Relaxed structures: SrNb3O6

In SrNb3O6, a fraction x of the Sr atoms was replaced by Ba. Every composition used one cell of 20 atoms with 2 of these sites, and the atoms and the lattice relaxed.

SrNb3O6 (R3m), relaxed in r2SCAN:
{"group": "R3m", "cell": {"a": 12.097, "c": 2.832}, "sites": [["Nb", "9b", 0.0256, 0.5128, 0.9201], ["O", "18c", 0.0041, 0.2133, 0.7235], ["Sr", "3a", 0, 0, 0.7043]]}

BaSrNb6O12 (R3m), relaxed in PBEsol:
{"group": "R3m", "cell": {"a": 12.077, "c": 5.663}, "sites": [["Ba", "3a", 0, 0, 0.3519], ["Nb", "9b", 0.1789, 0.3578, 0.7923], ["Nb", "9b", 0.1805, 0.3611, 0.2936], ["O", "18c", 0.1192, 0.4473, 0.0279], ["O", "18c", 0.1249, 0.4539, 0.5294], ["Sr", "3a", 0, 0, 0.8524]]}
